Crystal record: TiMoTe4 (C2/m)

The starting structure is that of MoTe2 (P6_3/mmc), with 1/2 of the Mo replaced by Ti in one ordered arrangement.

Quantum ESPRESSO relaxed the cell in rev-vdW-DF2, with GBRV 1.5 ultrasoft PBE pseudopotentials, cutoffs of 40 Ry for the orbitals and 320 Ry for the density, and Gaussian smearing of 0.1 eV.

Computing times, on virtual CPUs of a shared server
Method | k-points | One run
rev-vdW-DF2 (Quantum ESPRESSO) | 9×5×9 | 6.9 min on 16 CPUs
One run is the wall time to compute the 12-atom cell from scratch, at fixed geometry with those k-points, plus any analysis of its bands, orbitals and charges, which differs between methods.

The density of states is a broadened average over interpolated bands, and can be 20% or more from the value at the Fermi level itself.

data_TiMoTe4
_symmetry_space_group_name_H-M 'C2/m'
_symmetry_Int_Tables_number 12
_cell_length_a 28.133
_cell_length_b 3.607
_cell_length_c 6.352
_cell_angle_alpha 90
_cell_angle_beta 102.82
_cell_angle_gamma 90
loop_
_atom_site_label
_atom_site_fract_x
_atom_site_fract_y
_atom_site_fract_z
Ti1 0.375 0 0.0389
Mo1 0.1248 0 0.4568
Te1 0.3097 0 0.639
Te2 0.5596 0 0.232
Te3 0.8097 0 0.1435
Te4 0.0595 0 0.7274

Formation energy (eV/atom): rev-vdW-DF2 gives −0.367
Volume per atom (Å³): rev-vdW-DF2 gives 26.19
Density of states within 0.4 eV of E_F (states/eV per atom): rev-vdW-DF2 gives 0.72

It has no band gap in rev-vdW-DF2, and the states at the Fermi level are mainly Mo d, Te p and Ti d.